Relaxed structures: Ti

The outermost plane of Ti on both faces of a (10-10) film of Ti was replaced by Al, Nb or Ta. The film has 10 atoms in its cell. They relaxed, at the in-plane lattice that an earlier step gave it.

A (10-10) film of Ti, about 13 Å thick, relaxed in LDA:
10
Lattice="4.4519 0 0 0 2.7709 0 0 0 24.5664" pbc="T T F"
Ti 2.226 0 6.66
Ti 0 1.385 7.777
Ti 2.226 1.385 9.007
Ti 0 0 10.379
Ti 2.226 1.385 11.662
Ti 0 1.385 12.904
Ti 2.226 0 14.187
Ti 0 1.385 15.559
Ti 2.226 1.385 16.79
Ti 0 0 17.906

A (10-10) film of Ti, about 13 Å thick, with Al for the outermost Ti, relaxed in LDA:
10
Lattice="4.4519 0 0 0 2.7709 0 0 0 24.265" pbc="T T F"
Al 2.226 0 6.555
Ti 0 1.385 7.581
Ti 2.226 1.385 8.98
Ti 0 0 10.164
Ti 2.226 1.385 11.511
Ti 0 1.385 12.754
Ti 2.226 0 14.101
Ti 0 1.385 15.285
Ti 2.226 1.385 16.684
Al 0 0 17.71

A (10-10) film of Ti, about 13 Å thick, with Nb for the outermost Ti, relaxed in LDA:
10
Lattice="4.4519 0 0 0 2.7709 0 0 0 24.265" pbc="T T F"
Nb 2.226 0 6.473
Ti 0 1.385 7.462
Ti 2.226 1.385 8.915
Ti 0 0 10.248
Ti 2.226 1.385 11.474
Ti 0 1.385 12.791
Ti 2.226 0 14.017
Ti 0 1.385 15.35
Ti 2.226 1.385 16.803
Nb 0 0 17.792

A (10-10) film of Ti, about 13 Å thick, with Ta for the outermost Ti, relaxed in LDA:
10
Lattice="4.4519 0 0 0 2.7709 0 0 0 24.265" pbc="T T F"
Ta 2.226 0 6.494
Ti 0 1.385 7.44
Ti 2.226 1.385 8.905
Ti 0 0 10.258
Ti 2.226 1.385 11.46
Ti 0 1.385 12.805
Ti 2.226 0 14.007
Ti 0 1.385 15.36
Ti 2.226 1.385 16.825
Ta 0 0 17.771
